Computed properties of ZrSnSe4 (Imma)

The starting structure is that of SnS2 (Fd-3m), with S replaced by Se and half of the Sn replaced by Zr in one ordered arrangement.

Method
VASP relaxed the cell in PBE, with PBE PAW potentials (Se, Zr_sv, Sn_d), a 450 eV cutoff, Gaussian smearing of 0.1 eV. A copy was also relaxed with the machine-learned potential MACE-MPA-0.

Computing times, on virtual CPUs of a shared server
Method | k-points | One run
PBE (VASP) | 6×6×6 | 3.7 min on 8 CPUs
MACE-MPA-0 | n/a | under 1 s on 1 CPU
One run is the wall time to compute the 12-atom cell from scratch, at fixed geometry with those k-points, plus any analysis of its bands, orbitals and charges, which differs between methods.

The density of states is a broadened average over interpolated bands, and can be 20% or more from the value at the Fermi level itself.

Structure
data_ZrSnSe4
_symmetry_space_group_name_H-M 'Imma'
_symmetry_Int_Tables_number 74
_cell_length_a 7.613
_cell_length_b 7.799
_cell_length_c 11.211
_cell_angle_alpha 90
_cell_angle_beta 90
_cell_angle_gamma 90
loop_
_atom_site_label
_atom_site_fract_x
_atom_site_fract_y
_atom_site_fract_z
Se1 0.2474 0.25 0.0043
Se2 0 0.0043 0.2479
Zr1 0.25 0.25 0.25
Sn1 0 0 0.5

Properties
Property | PBE | MACE-MPA-0
Formation energy (eV/atom) | −0.784 | −0.797
Volume per atom (Å³) | 27.74 | 28.21
Bulk modulus (GPa) | n/a | 25
Density of states within 0.4 eV of E_F (states/eV per atom) | 0.28 | n/a

It has no band gap in PBE, and the states at the Fermi level are mainly Se p.

Stability
At 0 K, MACE-MPA-0 finds no imaginary vibration at the zone centre.